Relaxed structures: CrTiZrN3

Films of CrTiZrN3 with (010) faces were cut to different thicknesses. Each has the bulk's composition, and bare surfaces. Indices refer to the conventional cell of the ordered crystal (Imm2). The in-plane lattice was held at the bulk's, and all atoms relaxed.

The (010) surface of CrTiZrN3 (Imm2), 4.4 Å film, spin-polarized, relaxed in PBE (Quantum ESPRESSO):
12
Lattice="9.1553 0 0 0 3.0747 0 0 0 15.1974" pbc="T T F"
N 0.108 0 6.306
Zr 7.639 1.537 6.443
N 5.986 0 6.542
N 3.063 0 6.629
Ti 1.542 1.537 6.627
Cr 4.551 1.537 6.728
Cr 9.129 0 8.469
Ti 6.119 0 8.57
N 7.641 1.537 8.568
N 1.408 1.537 8.656
Zr 3.061 0 8.755
N 4.685 1.537 8.892

The (010) surface of CrTiZrN3 (Imm2), 6.6 Å film, spin-polarized, relaxed in PBE (Quantum ESPRESSO):
18
Lattice="9.1553 0 0 0 3.0747 0 0 0 17.3949" pbc="T T F"
N 0.083 0 6.468
N 3.019 0 6.454
N 6.018 0 6.488
Cr 4.556 1.537 6.563
Zr 7.624 1.537 6.599
Ti 1.545 1.537 6.679
Cr 0.042 0 8.697
Zr 3.133 0 8.697
Ti 6.023 0 8.697
N 1.436 1.537 8.697
N 4.675 1.537 8.697
N 7.668 1.537 8.697
Ti 1.545 1.537 10.715
Cr 4.556 1.537 10.832
Zr 7.624 1.537 10.796
N 0.083 0 10.927
N 3.019 0 10.941
N 6.018 0 10.907

The (010) surface of CrTiZrN3 (Imm2), 8.8 Å film, spin-polarized, relaxed in PBE (Quantum ESPRESSO):
24
Lattice="9.1553 0 0 0 3.0747 0 0 0 19.5923" pbc="T T F"
N 0.088 0 6.422
N 3.026 0 6.52
N 5.998 0 6.517
Zr 7.611 1.537 6.533
Cr 4.542 1.537 6.621
Ti 1.557 1.537 6.666
Cr 0.047 0 8.593
N 7.658 1.537 8.604
Ti 6.028 0 8.707
N 1.434 1.537 8.685
Zr 3.116 0 8.773
N 4.671 1.537 8.795
N 0.094 0 10.798
Zr 7.694 1.537 10.819
N 6.012 0 10.908
Ti 1.451 1.537 10.886
N 3.081 0 10.988
Cr 4.625 1.537 10.999
Ti 6.135 0 12.926
Cr 9.12 0 12.971
Zr 3.034 0 13.059
N 1.42 1.537 13.075
N 7.603 1.537 13.072
N 4.665 1.537 13.171
